Relaxed structures: Be2SeTe

In Be2SeTe, a fraction x of the Be atoms was replaced by Cd. Every composition used one cell of 8 atoms with 4 of these sites, and the atoms and the lattice relaxed.

Be2SeTe (P-4m2), relaxed in SG4 (VASP):
{"group": "P-4m2", "cell": {"a": 3.795, "c": 5.352}, "sites": [["Be", "2g", 0, 0.5, 0.7285], ["Se", "1c", 0.5, 0.5, 0.5], ["Te", "1a", 0, 0, 0]]}

Be3CdSe2Te2 (Fmm2), relaxed in PBEsol (our DFT code):
{"group": "Fmm2", "cell": {"a": 7.941, "b": 7.975, "c": 11.065}, "sites": [["Be", "4a", 0, 0, 0.3858], ["Be", "8b", 0.25, 0.25, 0.1149], ["Cd", "4a", 0, 0, 0.8857], ["Se", "8c", 0, 0.2218, 0.5104], ["Te", "8d", 0.2255, 0, 0.2389]]}

Be3CdSe2Te2 (Fmm2), relaxed in SG4 (VASP):
{"group": "Fmm2", "cell": {"a": 7.928, "b": 7.974, "c": 11.036}, "sites": [["Be", "4a", 0, 0, 0.3858], ["Be", "8b", 0.25, 0.25, 0.1147], ["Cd", "4a", 0, 0, 0.8863], ["Se", "8c", 0, 0.2209, 0.5107], ["Te", "8d", 0.2251, 0, 0.2386]]}

Be3CdSe2Te2 (Fmm2), relaxed in r2SCAN+D3(BJ)-ATM (our DFT code):
{"group": "Fmm2", "cell": {"a": 7.976, "b": 8.016, "c": 11.103}, "sites": [["Be", "4a", 0, 0, 0.3859], ["Be", "8b", 0.25, 0.25, 0.1151], ["Cd", "4a", 0, 0, 0.8859], ["Se", "8c", 0, 0.2217, 0.51], ["Te", "8d", 0.2259, 0, 0.239]]}

BeCdSeTe (Pmm2), relaxed in SG4 (VASP):
{"group": "Pmm2", "cell": {"a": 4.004, "b": 4.101, "c": 6.012}, "sites": [["Be", "1a", 0, 0, 0.2668], ["Cd", "1d", 0.5, 0.5, 0.7295], ["Se", "1c", 0.5, 0, 0.4566], ["Te", "1b", 0, 0.5, 0.0472]]}

BeCd3Se2Te2 (Fmm2), relaxed in PBEsol (our DFT code):
{"group": "Fmm2", "cell": {"a": 8.514, "b": 8.65, "c": 11.987}, "sites": [["Be", "4a", 0, 0, 0.1114], ["Cd", "4a", 0, 0, 0.6221], ["Cd", "8b", 0.25, 0.25, 0.3851], ["Se", "8d", 0.2226, 0, 0.0107], ["Te", "8c", 0, 0.2217, 0.2374]]}

BeCd3Se2Te2 (Fmm2), relaxed in SG4 (VASP):
{"group": "Fmm2", "cell": {"a": 8.509, "b": 8.661, "c": 11.979}, "sites": [["Be", "4a", 0, 0, 0.1113], ["Cd", "4a", 0, 0, 0.6224], ["Cd", "8b", 0.25, 0.25, 0.3852], ["Se", "8d", 0.2221, 0, 0.0109], ["Te", "8c", 0, 0.221, 0.237]]}

BeCd3Se2Te2 (Fmm2), relaxed in r2SCAN+D3(BJ)-ATM (our DFT code):
{"group": "Fmm2", "cell": {"a": 8.558, "b": 8.705, "c": 12.022}, "sites": [["Be", "4a", 0, 0, 0.1114], ["Cd", "4a", 0, 0, 0.6218], ["Cd", "8b", 0.25, 0.25, 0.3854], ["Se", "8d", 0.222, 0, 0.0106], ["Te", "8c", 0, 0.2221, 0.2374]]}

Cd2SeTe (P-4m2), relaxed in SG4 (VASP):
{"group": "P-4m2", "cell": {"a": 4.455, "c": 6.278}, "sites": [["Cd", "2g", 0, 0.5, 0.7324], ["Se", "1c", 0.5, 0.5, 0.5], ["Te", "1a", 0, 0, 0]]}

Cd2SeTe (P-4m2), relaxed in r2SCAN+D3(BJ)-ATM (our DFT code):
{"group": "P-4m2", "cell": {"a": 4.475, "c": 6.296}, "sites": [["Cd", "2g", 0, 0.5, 0.732], ["Se", "1c", 0.5, 0.5, 0.5], ["Te", "1a", 0, 0, 0]]}
